Relaxed structures: La2Sn2O7

A uniaxial stress strained La2Sn2O7 along [110]. Positive strain is tensile. The atoms and the rest of the lattice relaxed, so that the only stress is the imposed one.

La2Sn2O7 (Fd-3m), -3% uniaxial strain along [110], relaxed in HSE06 (VASP):
{"group": "Imma", "cell": {"a": 7.341, "b": 7.623, "c": 10.81}, "sites": [["La", "4b", 0, 0, 0.5], ["La", "4d", 0.25, 0.25, 0.75], ["O", "4e", 0, 0.25, 0.3313], ["O", "4e", 0, 0.25, 0.6222], ["O", "4e", 0, 0.25, 0.921], ["O", "16j", 0.2056, 0.0448, 0.126], ["Sn", "4a", 0, 0, 0], ["Sn", "4c", 0.25, 0.25, 0.25]]}

La2Sn2O7 (Fd-3m), -3% uniaxial strain along [110], relaxed in PBEsol (VASP):
{"group": "Imma", "cell": {"a": 7.339, "b": 7.621, "c": 10.811}, "sites": [["La", "4b", 0, 0, 0.5], ["La", "4d", 0.25, 0.25, 0.75], ["O", "4e", 0, 0.25, 0.3339], ["O", "4e", 0, 0.25, 0.6221], ["O", "4e", 0, 0.25, 0.9194], ["O", "16j", 0.2074, 0.0426, 0.1263], ["Sn", "4a", 0, 0, 0], ["Sn", "4c", 0.25, 0.25, 0.25]]}

La2Sn2O7 (Fd-3m), -3% uniaxial strain along [110], relaxed in r2SCAN (VASP):
{"group": "Imma", "cell": {"a": 7.361, "b": 7.642, "c": 10.842}, "sites": [["La", "4b", 0, 0, 0.5], ["La", "4d", 0.25, 0.25, 0.75], ["O", "4e", 0, 0.25, 0.3317], ["O", "4e", 0, 0.25, 0.6222], ["O", "4e", 0, 0.25, 0.9212], ["O", "16j", 0.2056, 0.0446, 0.1262], ["Sn", "4a", 0, 0, 0], ["Sn", "4c", 0.25, 0.25, 0.25]]}

La2Sn2O7 (Fd-3m), -1.5% uniaxial strain along [110], relaxed in HSE06 (VASP):
{"group": "Imma", "cell": {"a": 7.455, "b": 7.595, "c": 10.755}, "sites": [["La", "4b", 0, 0, 0.5], ["La", "4d", 0.25, 0.25, 0.75], ["O", "4e", 0, 0.25, 0.3306], ["O", "4e", 0, 0.25, 0.6236], ["O", "4e", 0, 0.25, 0.9204], ["O", "16j", 0.2054, 0.0449, 0.1255], ["Sn", "4a", 0, 0, 0], ["Sn", "4c", 0.25, 0.25, 0.25]]}

La2Sn2O7 (Fd-3m), -1.5% uniaxial strain along [110], relaxed in PBEsol (VASP):
{"group": "Imma", "cell": {"a": 7.452, "b": 7.593, "c": 10.754}, "sites": [["La", "4b", 0, 0, 0.5], ["La", "4d", 0.25, 0.25, 0.75], ["O", "4e", 0, 0.25, 0.3329], ["O", "4e", 0, 0.25, 0.6236], ["O", "4e", 0, 0.25, 0.9185], ["O", "16j", 0.2074, 0.0427, 0.1256], ["Sn", "4a", 0, 0, 0], ["Sn", "4c", 0.25, 0.25, 0.25]]}

La2Sn2O7 (Fd-3m), -1.5% uniaxial strain along [110], relaxed in r2SCAN (VASP):
{"group": "Imma", "cell": {"a": 7.475, "b": 7.615, "c": 10.786}, "sites": [["La", "4b", 0, 0, 0.5], ["La", "4d", 0.25, 0.25, 0.75], ["O", "4e", 0, 0.25, 0.3308], ["O", "4e", 0, 0.25, 0.6236], ["O", "4e", 0, 0.25, 0.9204], ["O", "16j", 0.2055, 0.0447, 0.1255], ["Sn", "4a", 0, 0, 0], ["Sn", "4c", 0.25, 0.25, 0.25]]}

La2Sn2O7 (Fd-3m), +1.5% uniaxial strain along [110], relaxed in HSE06 (VASP):
{"group": "Imma", "cell": {"a": 7.54, "b": 7.682, "c": 10.652}, "sites": [["La", "4b", 0, 0, 0.5], ["La", "4c", 0.25, 0.25, 0.25], ["O", "4e", 0, 0.25, 0.0799], ["O", "4e", 0, 0.25, 0.3764], ["O", "4e", 0, 0.25, 0.6695], ["O", "16j", 0.2051, 0.0454, 0.8747], ["Sn", "4a", 0, 0, 0], ["Sn", "4d", 0.25, 0.25, 0.75]]}

La2Sn2O7 (Fd-3m), +1.5% uniaxial strain along [110], relaxed in PBEsol (VASP):
{"group": "Imma", "cell": {"a": 7.539, "b": 7.679, "c": 10.647}, "sites": [["La", "4b", 0, 0, 0.5], ["La", "4c", 0.25, 0.25, 0.25], ["O", "4e", 0, 0.25, 0.0818], ["O", "4e", 0, 0.25, 0.3764], ["O", "4e", 0, 0.25, 0.6672], ["O", "16j", 0.2072, 0.0432, 0.8745], ["Sn", "4a", 0, 0, 0], ["Sn", "4d", 0.25, 0.25, 0.75]]}

La2Sn2O7 (Fd-3m), +1.5% uniaxial strain along [110], relaxed in r2SCAN (VASP):
{"group": "Imma", "cell": {"a": 7.562, "b": 7.702, "c": 10.679}, "sites": [["La", "4b", 0, 0, 0.5], ["La", "4c", 0.25, 0.25, 0.25], ["O", "4e", 0, 0.25, 0.0799], ["O", "4e", 0, 0.25, 0.3763], ["O", "4e", 0, 0.25, 0.6693], ["O", "16j", 0.2053, 0.0452, 0.8746], ["Sn", "4a", 0, 0, 0], ["Sn", "4d", 0.25, 0.25, 0.75]]}

La2Sn2O7 (Fd-3m), +3% uniaxial strain along [110], relaxed in HSE06 (VASP):
{"group": "Imma", "cell": {"a": 7.514, "b": 7.795, "c": 10.604}, "sites": [["La", "4b", 0, 0, 0.5], ["La", "4c", 0.25, 0.25, 0.25], ["O", "4e", 0, 0.25, 0.0801], ["O", "4e", 0, 0.25, 0.3776], ["O", "4e", 0, 0.25, 0.6693], ["O", "16j", 0.2053, 0.046, 0.8745], ["Sn", "4a", 0, 0, 0], ["Sn", "4d", 0.25, 0.25, 0.75]]}

La2Sn2O7 (Fd-3m), +3% uniaxial strain along [110], relaxed in PBEsol (VASP):
{"group": "Imma", "cell": {"a": 7.513, "b": 7.793, "c": 10.597}, "sites": [["La", "4b", 0, 0, 0.5], ["La", "4c", 0.25, 0.25, 0.25], ["O", "4e", 0, 0.25, 0.0816], ["O", "4e", 0, 0.25, 0.3777], ["O", "4e", 0, 0.25, 0.6668], ["O", "16j", 0.2073, 0.0436, 0.8742], ["Sn", "4a", 0, 0, 0], ["Sn", "4d", 0.25, 0.25, 0.75]]}

La2Sn2O7 (Fd-3m), +3% uniaxial strain along [110], relaxed in r2SCAN (VASP):
{"group": "Imma", "cell": {"a": 7.537, "b": 7.816, "c": 10.629}, "sites": [["La", "4b", 0, 0, 0.5], ["La", "4c", 0.25, 0.25, 0.25], ["O", "4e", 0, 0.25, 0.08], ["O", "4e", 0, 0.25, 0.3776], ["O", "4e", 0, 0.25, 0.6689], ["O", "16j", 0.2054, 0.0457, 0.8743], ["Sn", "4a", 0, 0, 0], ["Sn", "4d", 0.25, 0.25, 0.75]]}

La2Sn2O7 (Fd-3m), +3% uniaxial strain along [110], other dimensions held, relaxed in HSE06 (VASP):
{"group": "Imma", "cell": {"a": 7.568, "b": 7.795, "c": 10.703}, "sites": [["La", "4b", 0, 0, 0.5], ["La", "4c", 0.25, 0.25, 0.25], ["O", "4e", 0, 0.25, 0.0801], ["O", "4e", 0, 0.25, 0.377], ["O", "4e", 0, 0.25, 0.6699], ["O", "16j", 0.205, 0.0462, 0.8747], ["Sn", "4a", 0, 0, 0], ["Sn", "4d", 0.25, 0.25, 0.75]]}

La2Sn2O7 (Fd-3m), +3% uniaxial strain along [110], other dimensions held, relaxed in PBEsol (VASP):
{"group": "Imma", "cell": {"a": 7.566, "b": 7.793, "c": 10.699}, "sites": [["La", "4b", 0, 0, 0.5], ["La", "4c", 0.25, 0.25, 0.25], ["O", "4e", 0, 0.25, 0.0817], ["O", "4e", 0, 0.25, 0.377], ["O", "4e", 0, 0.25, 0.6674], ["O", "16j", 0.2071, 0.0439, 0.8745], ["Sn", "4a", 0, 0, 0], ["Sn", "4d", 0.25, 0.25, 0.75]]}

La2Sn2O7 (Fd-3m), +3% uniaxial strain along [110], other dimensions held, relaxed in r2SCAN (VASP):
{"group": "Imma", "cell": {"a": 7.588, "b": 7.816, "c": 10.732}, "sites": [["La", "4b", 0, 0, 0.5], ["La", "4c", 0.25, 0.25, 0.25], ["O", "4e", 0, 0.25, 0.08], ["O", "4e", 0, 0.25, 0.377], ["O", "4e", 0, 0.25, 0.6695], ["O", "16j", 0.2051, 0.0459, 0.8746], ["Sn", "4a", 0, 0, 0], ["Sn", "4d", 0.25, 0.25, 0.75]]}
